Tetragonal Li2BaSrSb2 from first principles

Li2BaSrSb2 was modelled from NaSrAs (F-43m) by replacing 50% of the Sr by Ba in an ordered pattern, then replacing As by Sb, then replacing Na by Li.

Method
Our DFT code relaxed the cell in r2SCAN, with our DFT code's soft PAW datasets, plane waves to 500 eV, Gaussian smearing of 0.02 eV. A copy was also relaxed with the hybrid HSE06 (VASP) and PBEsol (our DFT code).

Computing times, on virtual CPUs of a shared AMD EPYC server
Method | k-points | One run
r2SCAN (our DFT code) | 5×5×4 | 42 s on 1 CPU
PBEsol (our DFT code) | 5×5×4 | 25 s on 1 CPU
SCAN+rVV10 (VASP) | 5×5×4 | not given
DD-r2SCANH (our DFT code) | 3×3×2 | 51 s on 1 CPU
HSE06 (VASP) | 3×3×2 | not given
One run is the wall time to compute the 6-atom cell from scratch, at fixed geometry with those k-points, plus any analysis of its bands, orbitals and charges, which differs between methods. One run of DD-r2SCANH (our DFT code) leaves out the run for its permittivity. Semilocal runs correct the energies, forces and stresses of HSE06 (VASP) for a coarse k-mesh, and a single run's time leaves them out.

A machine-learned potential finds that this structure, once disturbed, distorts and gains at least 89 meV per atom. Spin-orbit coupling is left out of the properties listed below, though the crystal holds Sb. The HSE06 k-mesh is coarse, which can put its gap about 0.05 eV off.

Structure
The crystal is tetragonal, P-4m2 (No. 115), with a = 5.359 Å, c = 7.579 Å. Its sites are Li 1a (0, 0, 0), 1c (1/2, 1/2, 1/2); Sb 2g (1/2, 0, 0.238); Ba 1d (0, 0, 1/2); Sr 1b (1/2, 1/2, 0).

Stability
At 0 K, r2SCAN finds a vibration that is very soft or unstable.

Properties
Property | Method and value
Band gap (eV) | r2SCAN gives 1.78, HSE06 gives 2.06, PBEsol gives 1.41
Formation energy (eV/atom) | r2SCAN gives −0.956, HSE06 gives −0.904, PBEsol gives −0.786
Volume per atom (Å³) | r2SCAN gives 36.28, HSE06 gives 35.95, PBEsol gives 34.77
Harmonic-mean electron mass (m_e) | r2SCAN gives 1.006, HSE06 gives 0.967, PBEsol gives 1.109
Harmonic-mean hole mass (m_e) | r2SCAN gives 1.13, HSE06 gives 1.04, PBEsol gives 1.01
Mean electronic permittivity | r2SCAN gives 6.34, PBEsol gives 7.23

In r2SCAN the gap is indirect; the valence edge is mainly Sb p. The cohesive energies that follow leave out zero-point motion and spin-orbit coupling. Auxiliary-field quantum Monte Carlo (AFQMC, in our DFT code with VASP) gives a cohesive energy of 3.00 ± 0.07 eV/atom at the r2SCAN geometry, while PBEsol gives 3.03, r2SCAN gives 2.97, Hartree-Fock gives 1.78 and the RPA on Hartree-Fock's orbitals gives 2.72.